Relaxed structures: AuAg4Zn4

Films of AuAg4Zn4 with (110) faces were cut to different thicknesses. Each has the bulk's composition, and bare surfaces. Indices refer to the conventional cell of the ordered crystal (I4/mmm). The in-plane lattice was held at the bulk's, and all atoms relaxed.

The (110) surface of AuAg4Zn4 (I4/mmm), 6.2 Å film, relaxed in PBEsol (Quantum ESPRESSO):
9
Lattice="6.4184 -0.0272 0 -1.0302 3.5148 0 0 0 17.1529" pbc="T T F"
Zn 0 0 6.601
Ag 3.974 1.165 6.586
Ag 1.414 2.323 6.586
Zn 2.007 0.588 8.576
Au -0.515 1.757 8.576
Zn 3.381 2.899 8.576
Zn 0 0 10.552
Ag 3.974 1.165 10.567
Ag 1.414 2.323 10.567

The (110) surface of AuAg4Zn4 (I4/mmm), 12.4 Å film, relaxed in PBEsol (Quantum ESPRESSO):
18
Lattice="6.4184 -0.0272 0 -1.0302 3.5148 0 0 0 23.3409" pbc="T T F"
Ag 3.977 1.166 6.606
Ag 1.411 2.322 6.606
Zn 0 0 6.654
Zn 1.997 0.585 8.585
Au -0.515 1.757 8.624
Zn 3.391 2.902 8.585
Ag 3.973 1.164 10.595
Ag 1.415 2.323 10.595
Zn 0 0 10.673
Ag 1.931 0.566 12.745
Zn -0.515 1.757 12.668
Ag 3.458 2.922 12.745
Au 0 0 14.717
Zn 3.906 1.145 14.756
Zn 1.482 2.343 14.756
Ag 1.926 0.565 16.735
Zn -0.515 1.757 16.687
Ag 3.462 2.923 16.735

The (110) surface of AuAg4Zn4 (I4/mmm), 18.6 Å film, relaxed in PBEsol (Quantum ESPRESSO):
27
Lattice="6.4184 -0.0272 0 -1.0302 3.5148 0 0 0 29.5288" pbc="T T F"
Ag 3.975 1.165 6.616
Ag 1.413 2.323 6.616
Zn 0 0 6.674
Zn 1.996 0.585 8.601
Au -0.515 1.757 8.641
Zn 3.392 2.903 8.601
Ag 3.97 1.164 10.611
Ag 1.419 2.324 10.611
Zn 0 0 10.677
Zn -0.515 1.757 12.685
Ag 1.921 0.563 12.759
Ag 3.467 2.925 12.759
Au 0 0 14.764
Zn 3.929 1.151 14.764
Zn 1.46 2.336 14.764
Ag 1.921 0.563 16.77
Zn -0.515 1.757 16.844
Ag 3.467 2.925 16.77
Zn 0 0 18.852
Ag 3.97 1.164 18.918
Ag 1.419 2.324 18.918
Zn 1.996 0.585 20.928
Au -0.515 1.757 20.888
Zn 3.392 2.903 20.928
Zn 0 0 22.854
Ag 3.975 1.165 22.913
Ag 1.413 2.323 22.913
